Tetragonal NbVSi from first principles

The starting structure is a calculated one from the Alexandria database (agm002188471).

How was it computed?
r2SCAN: meta-GGA DFT (our DFT code), gave the structure
PBEsol: plane-wave DFT (our DFT code), relaxed for itself

Computing times, on virtual CPUs of a shared AMD EPYC server
Method | k-points | One run
r2SCAN (our DFT code) | 11×11×5 | 37 s on 1 CPU
PBEsol (our DFT code) | 11×11×5 | 25 s on 1 CPU
OFR2 (VASP) | 11×11×5 | not given
SCAN (VASP) | 11×11×5 | not given
HSE06 (our DFT code) | 9×9×4 | 80 s on 2 CPUs
HSE12 (our DFT code) | 9×9×4 | 74 s on 2 CPUs
PBEsol+DMFT (w2dynamics) | 14×14×8 | not given
One run is the wall time to compute the 6-atom cell from scratch, at fixed geometry with those k-points, plus any analysis of its bands, orbitals and charges, which differs between methods. DMFT's k-points and times are for primitive cells, which can have fewer atoms, and one run covers its bands and all the iterations of its loop.

The plasma energy is the unscreened one, from the bands' slopes on the Fermi surface, which was sampled on a fine grid of its own, and not on the k-mesh. It is not the plasmon's energy, which is shifted by transitions between bands. Among metals that have been measured, Drude fits to optical data mostly come within 10% of such values for simple and noble metals. They are up to about 40% lower for transition metals and their compounds, and lower still for strongly correlated ones. The mean over directions is a root mean square. The resistivity is only the part that phonons cause in a perfect, ordered crystal, by the Boltzmann equation with harmonic phonons and no thermal expansion. In tests, half of 74 compounds measured 1.1 to 2 times r2SCAN's value, or 1.2 to 2.1 times PBEsol's, in part from their defects. A quarter measured more, carbides often several times as much, and a few about a third less than was computed. The mean over directions is the inverse of the mean conductivity, and is near a polycrystal's value.

What does the calculation predict?
Method | Formation energy (eV/atom) | Volume per atom (Å³) | Resistivity from phonons at 300 K (mean over directions), in μΩ cm | Drude plasma energy (mean over directions), in eV
r2SCAN | −0.681 | 14.67 | 21.7 | 4.13
PBEsol | −0.670 | 14.41 | 22.4 | 4.03

It has no band gap in r2SCAN, and the states at the Fermi level are mainly V d and Nb d. It has none in HSE06 or HSE12 either. Dynamical mean-field theory (PBEsol+DMFT in w2dynamics; U = 3 eV and J = 0.48 eV on Nb d; U = 4.9 eV and J = 0.64 eV on V d) describes the paramagnet at 600 K. Such results depend on U and J. The paramagnet is a Fermi liquid. It has a mass enhancement of 1.2 and no large unscreened d moment.

What is known of its stability?
At 0 K, r2SCAN finds no imaginary vibration in a supercell of 192 atoms.

Where are the atoms?
The crystal is tetragonal (P4/nmm). Its primitive cell in JSON:
{"lattice_angstrom": [[3.5421, 0.0, 0.0], [0.0, 3.5421, 0.0], [0.0, 0.0, 7.0175]], "species": ["Si", "Si", "V", "V", "Nb", "Nb"], "fractional": [[0.5, 0.0, 0.7429], [0.0, 0.5, 0.2571], [0.0, 0.0, 0.0], [0.5, 0.5, 0.0], [0.5, 0.0, 0.3611], [0.0, 0.5, 0.6389]]}